Monoclinic Sn3CdHgSe5 from first principles

Sn3CdHgSe5 was built from Pb3CdZnTe5 (Cm; itself made from PbTe by substitution) by replacing Te by Se, then replacing Pb by Sn, then replacing Zn by Hg.

PBE: plane-wave DFT (VASP), gave the structure
PET-MAD-S 1.6: machine-learned potential, relaxed for itself

Computing times, on virtual CPUs of a shared server
Method | k-points | One run
PBE (VASP) | 6×6×6 | 3 min on 4 CPUs
PET-MAD-S 1.6 | n/a | under 1 s on 1 CPU
One run is the wall time to compute the 10-atom cell from scratch, at fixed geometry with those k-points, plus any analysis of its bands, orbitals and charges, which differs between methods.

A machine-learned potential finds that this structure, once disturbed, distorts and gains at least 9 meV per atom.

The crystal is monoclinic (Cm). Its primitive cell in fractional coordinates:
a, b, c = 4.215, 7.243, 9.58 Å; α, β, γ = 73.8°, 102.71°, 106.92°
Hg 0.4097 0.7076 0.1118
Cd 0.8038 0.9003 0.7073
Se 0.9845 0.9805 0.9884
Se 0.1923 0.5998 0.7848
Se 0.3883 0.1828 0.5938
Se 0.6114 0.8089 0.4139
Se 0.7969 0.4106 0.1832
Sn 0.6012 0.2988 0.9036
Sn 0.0062 0.5058 0.5065
Sn 0.2058 0.1049 0.3066

Cd has 6 Se at 2.81 to 2.95 Å; Sn has 6 Se at 2.82 to 3.28 Å; Hg has 6 Se at 2.89 to 3.31 Å.

Property | PBE | PET-MAD-S 1.6
Formation energy (eV/atom) | −0.362 | −0.407
Volume per atom (Å³) | 26.56 | 25.99

It has no band gap in PBE.

At 0 K, PET-MAD-S 1.6 finds it unstable, with imaginary vibration at the zone centre (down to 46i cm⁻¹).